Trigonal BaRuCoO6 from first principles

BaRuCoO6 was modelled from SrRuCoO6 (P312) by rearranging the Co and Ru atoms into a pattern of space group P-31m, then replacing Sr by Ba.

Method
The geometry is from PBEsol (GPAW, 800 eV cutoff) under symmetry constraints. Single-point runs followed with r2SCAN (VASP). Values from the machine-learned potential PET-OMat-S follow a separate relaxation.

Computing times, on virtual CPUs of a shared Intel Xeon server
Method | k-points | One run
PBEsol (GPAW) | 7×7×3 | 37 min on 8 CPUs
r2SCAN (VASP) | 7×7×3 | not given
HSE06 (VASP) | 4×4×2 | not given
PET-OMat-S | n/a | under 1 s on 1 CPU
One run is the wall time to compute the 18-atom cell from scratch, at fixed geometry with those k-points, plus any analysis of its bands, orbitals and charges, which differs between methods.

The density of states is a broadened average over interpolated bands, and can be 20% or more from the value at the Fermi level itself. The spins were started parallel, and another order may lie lower.

Structure
Trigonal, P-31m (No. 162), with a = 5.108 Å, c = 11.113 Å
O 6k (0, 0.4018, 0.0920), 6k (0, 0.3830, 0.5936)
Co 2c (1/3, 2/3, 0)
Ru 2d (1/3, 2/3, 1/2)
Ba 2e (0, 0, 0.2325)

Properties
Formation energy (eV/atom): PBEsol gives −1.395
Spin moment per atom (μB): PBEsol gives 0.20, r2SCAN gives 0.34
Volume per atom (Å³): PBEsol gives 13.95, PET-OMat-S gives 14.55
Bulk modulus (GPa): PET-OMat-S gives 77
Density of states within 0.4 eV of E_F (states/eV per atom): PBEsol gives 0.58, r2SCAN gives 0.45

It has no band gap in PBEsol, and the states at the Fermi level are mainly Ru d, Co d and O p. PBEsol+DMFT in the program w2dynamics has no result, as its self-consistent loop didn't settle.

Stability
At 0 K, PET-OMat-S finds no imaginary vibration in a supercell of 72 atoms.